Computed properties of NbZrCu2 (P4mm)

This crystal was modelled from HfZrAg2 (P4mm) by replacing Ag by Cu, then replacing Hf by Nb.

Method
r2SCAN: meta-GGA DFT (our DFT code), gave the structure
HSE06: hybrid DFT (our DFT code), relaxed for itself
PBEsol: plane-wave DFT (our DFT code), relaxed for itself
LDA: plane-wave DFT (GPAW), relaxed for itself

Computing times, on virtual CPUs of a shared AMD EPYC server
Method | k-points | One run
r2SCAN (our DFT code) | 12×12×6 | 60 s on 1 CPU
r2SCAN (VASP) | 12×12×6 | not given
PBEsol (our DFT code) | 12×12×6 | 35 s on 1 CPU
LDA (GPAW) | 12×12×6 | not given
r2SCAN+SOC (our DFT code) | 12×12×6 | 1.8 min on 1 CPU
MS-B86bl (VASP) | 12×12×6 | not given
HSE06 (our DFT code) | 10×10×5 | 76 s on 4 CPUs
One run is the wall time to compute the 4-atom cell from scratch, at fixed geometry with those k-points, plus any analysis of its bands, orbitals and charges, which differs between methods.

HSE06 tends to make a metal's bands too wide and its moments too large, so a GGA is often nearer to measurement. The density of states is a broadened average over interpolated bands, and can be 20% or more from the value at the Fermi level itself.

Properties
Property | r2SCAN | HSE06 | PBEsol | LDA
Formation energy (eV/atom) | 0.019 | 0.031 | 0.023 | 0.024
Volume per atom (Å³) | 16.15 | 16.25 | 15.78 | 15.32
Bulk modulus (GPa) | n/a | 145 | 153 | n/a
Density of states at E_F (states/eV per atom) | 0.42 | 0.31 | 0.47 | 0.47
Shear modulus (GPa) | n/a | 54 | 43 | n/a
Debye temperature from elasticity (K) | n/a | 345 | 308 | n/a
Highest phonon at Γ (cm⁻¹) | 239 | 245 | 236 | n/a

It has no band gap in r2SCAN, and the states at the Fermi level are mainly Nb d and Zr d. It has none in HSE06 either. The machine-learned potential MACE-MPA-0 has no result, as it relaxes the crystal to another structure.

Stability
At 0 K, r2SCAN finds no imaginary vibration at the zone centre.

Structure
The crystal is tetragonal (P4mm). Its primitive cell in JSON:
{"lattice_angstrom": [[3.234, 0.0, 0.0], [0.0, 3.234, 0.0], [0.0, 0.0, 6.1771]], "species": ["Zr", "Cu", "Cu", "Nb"], "fractional": [[0.5, 0.5, 0.2944], [0.0, 0.0, 0.552], [0.5, 0.5, 0.7481], [0.0, 0.0, 0.98]]}